Relaxed structures: Ge2Si

One point defect at a time was put into Ge2Si: Ge vacancy (next to 1 Ge and 3 Si); Ge vacancy (next to 4 Ge); Si-on-Ge antisite (next to 4 Ge). The perfect cell has 30 atoms. Its lattice was held, and the atoms relaxed.

Ge2Si (Cm), relaxed in PBE (GPAW):
{"group": "Cm", "cell": {"a": 6.933, "b": 12.009, "c": 4.006, "beta": 125.3}, "sites": [["Ge", "2a", 0.0082, 0, 0.0083], ["Ge", "2a", 0.2499, 0.5, 0.2499], ["Ge", "4b", 0.4959, 0.1696, 0.9959], ["Si", "4b", 0.25, 0.1672, 0.25]]}

A neutral Ge vacancy (next to 1 Ge and 3 Si) in Ge2Si (Cm), 30-atom cell, spin-polarized, relaxed in PBE (GPAW):
29
Lattice="-6.0087 -6.0046 -2.8291 -6.0087 6.0046 -2.8291 8.0116 0 -5.6581" pbc="T T T"
Ge -4.014 0.019 -11.199
Ge -1.961 -2.053 -8.471
Ge -2.055 2.033 -8.515
Ge 1.983 -2.074 -8.433
Ge -5.993 0.286 -7.338
Ge -2.014 0.005 -7.058
Si -2.002 3.99 -7.061
Ge 2.01 0.025 -7.048
Si 2.004 3.964 -7.049
Si -1.822 -3.974 -6.925
Si 1.821 -4.014 -6.913
Ge -3.958 -3.975 -5.679
Ge -7.936 0.005 -5.697
Ge -4.087 0.004 -5.661
Ge -4.065 3.933 -5.732
Ge 0.003 4.008 -5.655
Ge 0.001 -0.034 -5.595
Ge 4.048 0.038 -5.544
Si -0.026 -2.179 -4.404
Si -8.045 1.988 -4.276
Si -3.996 1.991 -4.26
Si -7.983 -1.986 -4.246
Si -4.046 -2.022 -4.229
Si 0.019 2.011 -4.235
Ge -4.022 6.001 -4.233
Ge -1.983 -2.056 -2.908
Ge -6.013 2.032 -2.868
Ge -1.983 2.03 -2.836
Ge -1.982 -0.024 -1.407

A neutral Ge vacancy (next to 4 Ge) in Ge2Si (Cm), 30-atom cell, relaxed in PBE (GPAW):
29
Lattice="-6.0087 -6.0046 -2.8291 -6.0087 6.0046 -2.8291 8.0116 0 -5.6581" pbc="T T T"
Ge -2.009 -2.024 -8.518
Ge -2.009 2.024 -8.518
Si -1.985 -4.029 -7.112
Si 1.96 -4.006 -7.088
Ge -6.056 0 -7.084
Ge -1.969 0 -7.065
Ge 2.178 0 -7.075
Si -1.985 4.029 -7.112
Si 1.96 4.006 -7.088
Ge -3.994 -3.998 -5.694
Ge -0.025 -3.939 -5.667
Ge 4.378 0 -5.723
Ge 7.68 0 -5.665
Ge -0.025 3.939 -5.667
Ge -3.994 3.998 -5.694
Ge -8.088 0 -5.613
Ge -4.015 0 -5.609
Ge 0.098 0 -5.61
Si -8.019 -2.051 -4.254
Si -8.019 2.051 -4.254
Si -3.963 -2.009 -4.231
Si -0.028 -1.987 -4.199
Si -3.963 2.009 -4.231
Si -0.028 1.987 -4.199
Ge -5.995 -2.036 -2.865
Ge -5.995 2.036 -2.865
Ge -2.007 -1.888 -2.752
Ge -2.007 1.888 -2.752
Ge 1.84 0 -1.389

A neutral Si-on-Ge antisite (next to 4 Ge) in Ge2Si (Cm), 30-atom cell, relaxed in PBE (GPAW):
30
Lattice="-6.0087 -6.0046 -2.8291 -6.0087 6.0046 -2.8291 8.0116 0 -5.6581" pbc="T T T"
Ge -2.007 -2.031 -8.515
Ge -2.007 2.031 -8.515
Si -1.999 -3.999 -7.084
Si 1.994 -4 -7.077
Ge -6.015 0 -7.077
Ge -1.998 0 -7.069
Ge 2.016 0 -7.075
Si -1.999 3.999 -7.084
Si 1.994 4 -7.077
Ge -3.997 -3.969 -5.681
Ge -0.006 -3.962 -5.678
Ge -3.997 3.969 -5.681
Ge -0.006 3.962 -5.678
Ge -8.018 0 -5.612
Ge -4.008 0 -5.614
Ge 0.013 0 -5.608
Ge 4.043 0 -5.637
Ge 7.972 0 -5.634
Si -8.013 -2.014 -4.244
Si -3.999 -2.004 -4.239
Si -0.001 -2.003 -4.231
Si -8.013 2.014 -4.244
Si -3.999 2.004 -4.239
Si -0.001 2.003 -4.231
Ge -6.008 -2.037 -2.854
Ge -6.008 2.037 -2.854
Ge -2.002 -2.001 -2.826
Ge -2.002 2.001 -2.826
Si -2.004 0 -1.414
Ge 1.991 0 -1.413

A neutral Si-on-Ge antisite (next to 4 Ge) in Ge2Si (Cm), 30-atom cell, relaxed in PBEsol (VASP):
30
Lattice="-5.949 -5.9441 -2.8003 -5.949 5.9441 -2.8003 7.932 0 -5.6006" pbc="T T T"
Ge -1.987 -2.009 -8.428
Ge -1.987 2.009 -8.428
Si -1.98 -3.959 -7.011
Si 1.974 -3.96 -7.004
Ge -5.955 0 -7.006
Ge -1.978 0 -6.997
Ge 1.996 0 -7.004
Si -1.98 3.959 -7.011
Si 1.974 3.96 -7.004
Ge -3.958 -3.93 -5.623
Ge -0.006 -3.922 -5.62
Ge -7.938 0 -5.556
Ge -3.968 0 -5.558
Ge 0.013 0 -5.552
Ge 4.002 0 -5.58
Ge 7.893 0 -5.577
Ge -3.958 3.93 -5.623
Ge -0.006 3.922 -5.62
Si -7.933 -1.993 -4.201
Si -3.959 -1.984 -4.196
Si -0.002 -1.983 -4.188
Si -7.933 1.993 -4.201
Si -3.959 1.984 -4.196
Si -0.002 1.983 -4.188
Ge -5.948 -2.016 -2.825
Ge -1.983 -1.98 -2.797
Ge -5.948 2.016 -2.825
Ge -1.983 1.98 -2.797
Si -1.984 0 -1.4
Ge 1.971 0 -1.398
